Relaxed structures: Ge2SeTe

The amount of Li in a sheet of Ge2SeTe was varied, by putting it in place of one Ge atom (3-fold site) in cells of 36, 16 and 8 atoms. In each cell the atoms and the in-plane lattice relaxed.

A sheet of Ge2SeTe, relaxed in SG4 (VASP):
4
Lattice="4.045 0 0 0 4.146 0 0 0 15.7625" pbc="T T F"
Se 2.022 2.972 6.538
Ge 0 0.594 6.703
Ge 2.022 2.813 9.013
Te 0 0.867 9.395

A sheet of Ge2SeTe, relaxed in LDA (Quantum ESPRESSO):
4
Lattice="4.0193 0 0 0 4.1467 0 0 0 15.7625" pbc="T T F"
Se 2.01 2.99 6.556
Ge 0 0.579 6.692
Ge 2.01 2.797 9.022
Te 0 0.881 9.378

A sheet of Ge2SeTe, relaxed in SCAN (GPAW):
4
Lattice="4.0499 0 0 0 4.3112 0 0 0 15.7625" pbc="T T F"
Se 2.025 3.153 6.571
Ge 0 0.542 6.665
Ge 2.025 2.88 9.055
Te 0 0.96 9.357

Li substituting for Ge (3-fold site) in a sheet of Ge2SeTe, 5.56% Li, relaxed in PBEsol (GPAW):
36
Lattice="11.9248 0 0 0 12.624 0 0 0 15.7625" pbc="T T F"
Se 5.962 3.073 6.512
Se 1.975 7.249 6.53
Se 5.962 7.233 6.531
Se 9.95 7.249 6.53
Se 2.028 11.446 6.49
Se 5.962 11.412 6.515
Se 9.897 11.446 6.49
Ge 3.945 0.538 6.64
Ge 7.98 0.538 6.64
Se 1.946 3.009 6.576
Se 9.979 3.009 6.576
Ge 0 4.794 6.727
Ge 3.965 4.814 6.693
Ge 7.96 4.814 6.693
Ge 0 9.031 6.685
Ge 3.96 9.035 6.685
Ge 7.965 9.035 6.685
Li 0 0.54 6.764
Ge 5.962 2.828 8.987
Ge 1.986 7.051 9.02
Ge 5.962 7.073 9.016
Ge 9.939 7.051 9.02
Ge 5.962 11.24 9.004
Ge 1.956 11.322 8.965
Ge 9.969 11.322 8.965
Ge 1.949 2.794 9.068
Ge 9.976 2.794 9.068
Te 3.971 0.882 9.374
Te 7.954 0.882 9.374
Te 0 5.1 9.443
Te 3.974 5.1 9.406
Te 7.95 5.1 9.406
Te 0 9.332 9.395
Te 3.961 9.316 9.407
Te 7.964 9.316 9.407
Te 0 0.902 9.554

Li substituting for Ge (3-fold site) in a sheet of Ge2SeTe, 5.56% Li, relaxed in SG4 (VASP):
36
Lattice="11.9033 0 0 0 12.5203 0 0 0 15.7625" pbc="T T F"
Se 5.952 3.032 6.504
Se 1.972 7.173 6.524
Se 5.952 7.157 6.53
Se 9.931 7.173 6.524
Se 2.018 11.343 6.485
Se 5.952 11.313 6.506
Se 9.885 11.343 6.485
Se 1.946 2.971 6.566
Se 9.958 2.971 6.566
Ge 3.934 0.555 6.66
Ge 7.969 0.555 6.66
Ge 0 4.767 6.741
Ge 3.958 4.79 6.707
Ge 7.945 4.79 6.707
Ge 0 8.971 6.703
Ge 3.954 8.973 6.697
Ge 7.95 8.973 6.697
Li 0 0.544 6.781
Ge 1.944 2.783 9.047
Ge 5.952 2.819 8.97
Ge 9.959 2.783 9.047
Ge 1.984 7.001 9.004
Ge 5.952 7.027 9.006
Ge 9.919 7.001 9.004
Ge 1.948 11.241 8.951
Ge 5.952 11.16 8.984
Ge 9.955 11.241 8.951
Te 3.964 0.862 9.384
Te 7.939 0.862 9.384
Te 3.967 5.041 9.414
Te 7.936 5.041 9.414
Te 0 9.24 9.405
Te 3.952 9.23 9.411
Te 7.951 9.23 9.411
Te 0 5.042 9.45
Te 0 0.882 9.557

Li substituting for Ge (3-fold site) in a sheet of Ge2SeTe, 5.56% Li, relaxed in HSE06 (VASP):
36
Lattice="11.9367 0 0 0 13.2966 0 0 0 15.7625" pbc="T T F"
Se 2.089 12.091 6.505
Se 9.848 12.091 6.505
Ge 3.973 0.481 6.571
Ge 7.963 0.481 6.571
Se 1.955 3.253 6.621
Se 5.968 3.307 6.567
Se 9.982 3.253 6.621
Ge 3.956 4.992 6.645
Ge 7.981 4.992 6.645
Se 1.979 7.705 6.634
Se 5.968 7.69 6.632
Se 9.958 7.705 6.634
Ge 0 9.432 6.644
Se 5.968 12.075 6.581
Ge 0 4.984 6.671
Ge 3.97 9.435 6.666
Ge 7.967 9.435 6.666
Li 0 0.276 6.808
Ge 5.968 2.931 9.02
Ge 1.995 11.88 8.963
Ge 9.941 11.88 8.963
Ge 1.956 2.899 9.096
Ge 9.981 2.899 9.096
Ge 1.987 7.379 9.106
Ge 5.968 7.376 9.093
Ge 9.95 7.379 9.106
Ge 5.968 11.802 9.053
Te 3.977 1.016 9.298
Te 7.96 1.016 9.298
Te 3.973 5.443 9.344
Te 7.964 5.443 9.344
Te 0 9.952 9.313
Te 0 5.449 9.37
Te 3.967 9.905 9.362
Te 7.969 9.905 9.362
Te 0 1.037 9.465

Li substituting for Ge (3-fold site) in a sheet of Ge2SeTe, 12.5% Li, relaxed in PBEsol (GPAW):
16
Lattice="0 -8.2708 0 7.8969 4.1354 0 0 0 15.7625" pbc="T T F"
Se 1.918 -5.335 6.538
Se 1.993 -1.182 6.496
Se 5.979 -1.2 6.538
Se 5.904 2.953 6.496
Ge 3.942 -3.551 6.645
Ge 3.954 0.584 6.645
Li 0 -7.677 6.747
Ge 0 -3.481 6.716
Ge 1.938 -1.258 8.946
Ge 5.959 2.878 8.946
Ge 1.948 -5.486 9.022
Ge 5.948 -1.351 9.022
Te 3.93 -3.295 9.401
Te 3.967 0.84 9.401
Te 0 -3.275 9.45
Te 0 -7.426 9.586

Li substituting for Ge (3-fold site) in a sheet of Ge2SeTe, 12.5% Li, relaxed in SG4 (VASP):
16
Lattice="0 -8.2325 0 7.8771 4.1163 0 0 0 15.7625" pbc="T T F"
Se 1.916 -5.314 6.532
Se 1.985 -1.194 6.494
Se 5.961 -1.198 6.532
Se 5.892 2.922 6.494
Ge 3.929 -3.519 6.655
Ge 0 -3.444 6.734
Ge 3.948 0.598 6.655
Li 0 -7.645 6.766
Ge 1.933 -1.246 8.938
Ge 5.944 2.87 8.938
Ge 1.942 -5.451 9.005
Ge 5.935 -1.335 9.005
Te 3.92 -3.288 9.403
Te 3.957 0.828 9.403
Te 0 -3.271 9.461
Te 0 -7.4 9.58

Li substituting for Ge (3-fold site) in a sheet of Ge2SeTe, 12.5% Li, relaxed in HSE06 (VASP):
16
Lattice="0 -8.7145 0 7.8804 4.3573 0 0 0 15.7625" pbc="T T F"
Se 2.024 -1.124 6.506
Se 5.856 3.233 6.506
Se 1.895 -5.584 6.63
Ge 0 -3.808 6.632
Ge 3.913 -3.85 6.592
Se 5.986 -1.227 6.63
Ge 3.967 0.508 6.592
Li 0 -8.235 6.808
Ge 1.96 -1.366 8.934
Ge 5.92 2.991 8.934
Ge 1.944 -5.864 9.11
Ge 5.936 -1.506 9.11
Te 3.919 -3.368 9.346
Te 0 -3.3 9.338
Te 3.961 0.989 9.346
Te 0 -7.748 9.58

Li substituting for Ge (3-fold site) in a sheet of Ge2SeTe, 25% Li, relaxed in PBEsol (GPAW):
8
Lattice="-3.9044 4.0123 0 -3.9044 -4.0123 0 0 0 15.7625" pbc="T T F"
Se -5.837 -1.197 6.49
Se -1.972 -1.197 6.49
Li -3.904 -3.255 6.676
Ge -3.904 0.538 6.687
Ge -5.878 -1.247 8.939
Ge -1.931 -1.247 8.939
Te -3.904 0.77 9.497
Te -3.904 -3.215 9.581

Li substituting for Ge (3-fold site) in a sheet of Ge2SeTe, 25% Li, relaxed in SG4 (VASP):
8
Lattice="-3.8921 4.003 0 -3.8921 -4.003 0 0 0 15.7625" pbc="T T F"
Se -5.823 -1.198 6.486
Se -1.961 -1.198 6.486
Li -3.892 -3.239 6.7
Ge -3.892 0.543 6.699
Ge -5.858 -1.244 8.927
Ge -1.926 -1.244 8.927
Te -3.892 0.765 9.499
Te -3.892 -3.211 9.574

Li substituting for Ge (3-fold site) in a sheet of Ge2SeTe, 25% Li, relaxed in LDA (Quantum ESPRESSO):
8
Lattice="-3.8757 3.9803 0 -3.8757 -3.9803 0 0 0 15.7625" pbc="T T F"
Se -5.795 -1.188 6.504
Se -1.956 -1.188 6.504
Li -3.876 -3.233 6.686
Ge -3.876 0.539 6.689
Ge -5.833 -1.237 8.934
Ge -1.918 -1.237 8.934
Te -3.876 0.765 9.488
Te -3.876 -3.193 9.559

Li substituting for Ge (3-fold site) in a sheet of Ge2SeTe, 25% Li, relaxed in LAK (VASP):
8
Lattice="-4.0388 4.1749 0 -4.0388 -4.1749 0 0 0 15.7625" pbc="T T F"
Se -5.978 -1.203 6.503
Se -2.1 -1.203 6.503
Li -4.039 -3.479 6.632
Ge -4.039 0.452 6.608
Ge -6.053 -1.315 8.975
Ge -2.025 -1.315 8.975
Te -4.039 0.873 9.483
Te -4.039 -3.268 9.617

Li substituting for Ge (3-fold site) in a sheet of Ge2SeTe, 25% Li, relaxed in SCAN (GPAW):
8
Lattice="-3.9317 4.0382 0 -3.9317 -4.0382 0 0 0 15.7625" pbc="T T F"
Se -5.863 -1.193 6.493
Se -2.001 -1.193 6.493
Li -3.932 -3.288 6.658
Ge -3.932 0.501 6.678
Ge -5.916 -1.253 8.948
Ge -1.947 -1.253 8.948
Te -3.932 0.789 9.494
Te -3.932 -3.224 9.585

Li substituting for Ge (3-fold site) in a sheet of Ge2SeTe, 25% Li, relaxed in HSE06 (VASP):
8
Lattice="-3.9767 4.1227 0 -3.9767 -4.1227 0 0 0 15.7625" pbc="T T F"
Se -5.905 -1.196 6.552
Se -2.049 -1.196 6.552
Ge -3.977 0.49 6.619
Li -3.977 -3.393 6.701
Ge -6 -1.337 8.968
Ge -1.954 -1.337 8.968
Te -3.977 0.889 9.363
Te -3.977 -3.246 9.574

Li substituting for Ge (3-fold site) in a sheet of Ge2SeTe, 25% Li, relaxed in BLYP (SIESTA):
8
Lattice="-4.1301 4.2621 0 -4.1301 -4.2621 0 0 0 15.7625" pbc="T T F"
Se -6.143 -1.226 6.446
Se -2.118 -1.226 6.446
Ge -4.13 0.482 6.582
Li -4.13 -3.557 6.672
Ge -6.218 -1.33 8.979
Ge -2.043 -1.33 8.979
Te -4.13 0.868 9.519
Te -4.13 -3.357 9.676
